Relaxed structures: Y6RuI10

One point defect at a time was put into Y6RuI10: Y vacancy (site 2 of 3); I interstitial; O interstitial. The perfect cell has 34 atoms. Its lattice was held, and the atoms relaxed.

Y6RuI10 (P-1), relaxed in HSE06:
{"group": "P-1", "cell": {"a": 7.728, "b": 9.632, "c": 9.72, "alpha": 106.71, "beta": 104.25, "gamma": 96.46}, "sites": [["I", "2i", 0.0889, 0.8196, 0.371], ["I", "2i", 0.2216, 0.6552, 0.7458], ["I", "2i", 0.2499, 0.4557, 0.0825], ["I", "2i", 0.3476, 0.2739, 0.4515], ["I", "2i", 0.4636, 0.0948, 0.8181], ["Ru", "1a", 0, 0, 0], ["Y", "2i", 0.0324, 0.913, 0.7092], ["Y", "2i", 0.1093, 0.7765, 0.0409], ["Y", "2i", 0.3519, 0.17, 0.1264]]}

Y6RuI10 (P-1), relaxed in PBEsol:
{"group": "P-1", "cell": {"a": 7.55, "b": 9.412, "c": 9.518, "alpha": 107.13, "beta": 104.76, "gamma": 96.79}, "sites": [["I", "2i", 0.0902, 0.8152, 0.3722], ["I", "2i", 0.2136, 0.6445, 0.7381], ["I", "2i", 0.2606, 0.4641, 0.0877], ["I", "2i", 0.3603, 0.2771, 0.461], ["I", "2i", 0.4572, 0.0956, 0.8141], ["Ru", "1a", 0, 0, 0], ["Y", "2i", 0.0305, 0.9113, 0.7058], ["Y", "2i", 0.1115, 0.768, 0.0402], ["Y", "2i", 0.3597, 0.1728, 0.1301]]}

A neutral Y vacancy (site 2 of 3) in Y6RuI10 (P-1), 34-atom cell, spin-polarized, relaxed in HSE06:
33
Lattice="5.282 9.4493 0.1175 3.5577 -6.1814 -9.086 -6.6152 3.1823 -9.0469" pbc="T T T"
Y 1.205 5.218 -15.759
I -1.799 0.3 -15.687
I 3.548 5.756 -13.952
I -0.258 3.926 -13.238
I -3.947 1.888 -12.199
I 3.875 2.067 -11.964
I -0.05 -0.07 -11.524
I 3.539 -2.151 -10.662
Y -1.113 2.587 -10.729
I 1.004 7.408 -10.561
Y 6.581 2.635 -10.439
I -2.763 5.2 -9.898
Y 2.173 1.012 -9.733
I 5.036 5.282 -9.695
Y -0.323 10.148 -9.704
Ru 1.148 3.237 -9.003
Ru -1.348 12.586 -8.917
Y 0.162 5.501 -8.371
Y 2.489 -3.854 -8.325
I -2.715 1.185 -8.302
I 4.976 1.221 -8.08
Y -4.442 3.771 -7.556
I 1.177 -0.784 -7.427
Y 3.426 3.923 -7.389
I -1.338 8.535 -7.305
Y 0.073 2.083 -6.957
I 2.325 6.532 -6.486
I -1.593 4.502 -5.999
I 6.174 4.541 -5.759
I 2.311 2.566 -4.848
I -1.275 0.665 -4.113
I 3.952 6.126 -2.347
Y 1.021 1.149 -2.148

A neutral Y vacancy (site 2 of 3) in Y6RuI10 (P-1), 34-atom cell, spin-polarized, relaxed in r2SCAN:
33
Lattice="5.2305 9.3989 0.0535 3.6141 -6.1387 -9.0096 -6.5856 3.2454 -8.976" pbc="T T T"
Ru 2.241 6.468 -17.92
Y 1.232 5.292 -15.659
I -1.72 0.439 -15.553
I 3.591 5.827 -13.85
I -0.157 3.979 -13.107
I -3.901 1.949 -12.136
I 3.841 2.035 -11.965
I -0.107 -0.078 -11.471
I 3.57 -2.099 -10.623
Y -1.037 2.653 -10.595
I 1.025 7.432 -10.549
Y 6.579 2.617 -10.432
I -2.759 5.279 -9.836
Y 2.201 0.882 -9.736
I 5.019 5.276 -9.735
Y -0.334 10.168 -9.702
Ru 1.172 3.263 -8.979
Y 2.522 -3.797 -8.252
Y 0.15 5.648 -8.281
I -2.687 1.241 -8.21
I 5.004 1.199 -8.053
Y -4.41 3.856 -7.475
I 1.17 -0.799 -7.354
Y 3.382 3.914 -7.449
I -1.329 8.552 -7.269
Y 0.105 2.118 -6.924
I 2.397 6.588 -6.458
I -1.548 4.553 -5.9
I 6.156 4.547 -5.755
I 2.362 2.59 -4.846
I -1.288 0.66 -4.119
I 3.899 6.051 -2.4
Y 1.026 1.14 -2.163

A neutral I interstitial in Y6RuI10 (P-1), 34-atom cell, spin-polarized, relaxed in HSE06:
35
Lattice="5.282 9.4493 0.1175 3.5577 -6.1814 -9.086 -6.6152 3.1823 -9.0469" pbc="T T T"
Y 1.194 5.21 -15.964
I -1.806 0.261 -15.765
I 3.421 5.872 -13.954
I -0.018 3.843 -13.213
I 3.916 1.923 -12.183
I -3.45 1.892 -12.079
I -0.007 -0.14 -11.526
Y 2.214 4.362 -11.152
I 3.593 -2.143 -10.666
Y 6.676 2.517 -10.654
I 1.054 7.322 -10.749
Y -0.908 2.574 -10.479
I -2.761 5.11 -9.975
Y -0.366 10.164 -9.955
Y 2.27 0.758 -9.787
I 4.977 5.218 -9.812
Ru 1.173 3.235 -9.019
Y 2.515 -3.868 -8.421
Y 0.063 5.701 -8.316
I -2.702 1.165 -8.218
I 4.931 1.294 -8.06
Y -4.427 3.766 -7.702
I 1.155 -0.869 -7.461
Y 3.251 3.861 -7.543
I -0.924 8.662 -7.23
Y 0.038 2.122 -6.91
I 2.387 6.573 -6.577
I -1.697 4.641 -6.057
I 6.146 4.472 -5.923
I 2.333 2.518 -4.871
I -1.686 1.524 -3.981
I 5.102 7.749 -3.765
Y 0.963 0.957 -2.429
I 3.529 5.647 -1.377
Ru 5.28 9.387 -0.002

A neutral I interstitial in Y6RuI10 (P-1), 34-atom cell, spin-polarized, relaxed in PBEsol (doubtful):
35
Lattice="5.1175 9.2081 0.0384 3.5456 -6.0061 -8.8188 -6.4367 3.1891 -8.7856" pbc="T T T"
Y 1.22 5.183 -15.533
I -1.583 0.462 -15.3
I 3.428 5.867 -13.55
I -0.037 3.78 -12.923
I 3.831 1.867 -11.995
I -3.346 1.914 -11.832
I -0.033 -0.171 -11.227
Y 2.242 4.338 -11.005
I 1.046 7.214 -10.562
I 3.559 -2.043 -10.411
Y 6.487 2.468 -10.413
Y -0.853 2.541 -10.208
I -2.617 5.065 -9.736
Y -0.336 9.966 -9.742
Y 2.251 0.749 -9.566
I 4.884 5.167 -9.6
Ru 1.175 3.191 -8.791
Y 2.518 -3.69 -8.119
Y 0.082 5.635 -8.117
I -2.623 1.144 -8.009
I 4.816 1.255 -7.871
Y -4.236 3.779 -7.452
Y 3.209 3.813 -7.369
I 1.167 -0.838 -7.209
I -0.913 8.488 -7.038
Y 0.004 2.063 -6.593
I 2.405 6.535 -6.466
I -1.6 4.626 -5.804
I 6.021 4.395 -5.722
I 2.356 2.515 -4.716
I -1.713 1.513 -3.899
I 4.898 7.543 -3.76
Y 0.941 0.949 -2.382
I 3.393 5.448 -1.396
Ru 5.117 9.162 -0.062

A neutral O interstitial in Y6RuI10 (P-1), 34-atom cell, spin-polarized, relaxed in HSE06:
35
Lattice="5.282 9.4493 0.1175 3.5577 -6.1814 -9.086 -6.6152 3.1823 -9.0469" pbc="T T T"
Y 1.214 5.256 -15.919
I -1.749 0.331 -15.732
I 3.49 5.767 -13.904
I -0.068 3.849 -13.246
I -3.672 1.859 -12.305
I 3.885 1.907 -12.191
I -0.071 -0.151 -11.548
Y 2.197 4.342 -11.186
I 3.504 -2.184 -10.716
Y 6.712 2.516 -10.682
I 1.081 7.282 -10.727
Y -1.07 2.535 -10.613
I -2.795 5.141 -9.969
Y -0.352 10.196 -9.977
I 5.032 5.192 -9.884
Y 2.187 0.855 -9.787
Ru 1.145 3.201 -9.075
Ru -1.327 12.616 -8.939
Y 0.091 5.541 -8.364
Y 2.546 -3.869 -8.329
I -2.779 1.154 -8.305
I 5.03 1.205 -8.22
Y -4.457 3.79 -7.621
Y 3.363 3.843 -7.539
I -1.204 8.562 -7.452
I 1.148 -0.855 -7.432
Y 0.046 2.067 -6.976
I 2.384 6.528 -6.61
I -1.633 4.537 -6.024
I 6.092 4.495 -5.868
I 2.331 2.517 -4.903
I -1.505 0.984 -4.284
Y 0.993 1.044 -2.36
I 3.756 5.776 -2.207
O 5.27 8.634 -1.926

A neutral O interstitial in Y6RuI10 (P-1), 34-atom cell, spin-polarized, relaxed in PBEsol:
35
Lattice="5.1175 9.2081 0.0384 3.5456 -6.0061 -8.8188 -6.4367 3.1891 -8.7856" pbc="T T T"
Y 1.225 5.221 -15.476
I -1.547 0.517 -15.278
I 3.502 5.737 -13.517
I -0.098 3.816 -12.941
I -3.572 1.855 -12.063
I 3.783 1.862 -11.984
I -0.093 -0.184 -11.267
Y 2.191 4.295 -10.96
I 3.486 -2.06 -10.47
Y 6.534 2.456 -10.457
I 1.096 7.182 -10.517
Y -1.051 2.497 -10.351
Y -0.344 9.972 -9.775
I -2.679 5.111 -9.718
I 4.952 5.142 -9.677
Y 2.173 0.815 -9.559
Ru -6.431 3.184 -8.787
Ru 1.152 3.17 -8.844
Y 2.546 -3.684 -8.065
I -2.704 1.144 -8.057
Y 0.111 5.517 -8.138
I 4.927 1.169 -8.015
Y -4.276 3.798 -7.384
Y 3.359 3.823 -7.337
I 1.141 -0.829 -7.188
I -1.197 8.385 -7.246
Y 0.058 2.053 -6.744
I 2.403 6.5 -6.429
I -1.538 4.523 -5.78
I 6.006 4.448 -5.662
I 2.374 2.493 -4.759
I -1.533 0.993 -4.198
Y 0.978 1.028 -2.345
I 3.584 5.548 -2.21
O 5.09 8.378 -2.005

A neutral O interstitial in Y6RuI10 (P-1), 34-atom cell, spin-polarized, relaxed in r2SCAN:
35
Lattice="5.2305 9.3989 0.0535 3.6141 -6.1387 -9.0096 -6.5856 3.2454 -8.976" pbc="T T T"
Y 1.246 5.319 -15.819
I -1.635 0.467 -15.604
I 3.543 5.828 -13.818
I -0.081 3.886 -13.193
I -3.669 1.901 -12.271
I 3.871 1.913 -12.189
I -0.08 -0.137 -11.488
Y 2.214 4.369 -11.154
I 3.547 -2.138 -10.673
Y 6.708 2.508 -10.665
I 1.095 7.312 -10.7
Y -1.06 2.57 -10.56
Y -0.37 10.199 -9.966
I -2.765 5.199 -9.911
I 5.044 5.212 -9.861
Y 2.214 0.856 -9.75
Ru -6.578 3.241 -8.966
Ru 1.163 3.228 -9.032
Y 0.096 5.593 -8.315
Y 2.603 -3.801 -8.248
I -2.763 1.194 -8.245
I 5.041 1.2 -8.189
Y -4.413 3.86 -7.543
Y 3.388 3.861 -7.506
I 1.166 -0.835 -7.371
I -1.236 8.572 -7.422
Y 0.064 2.094 -6.923
I 2.421 6.568 -6.582
I -1.579 4.585 -5.931
I 6.125 4.516 -5.82
I 2.38 2.531 -4.873
I -1.511 0.953 -4.29
Y 0.995 1.042 -2.363
I 3.707 5.721 -2.292
O 5.214 8.578 -1.985
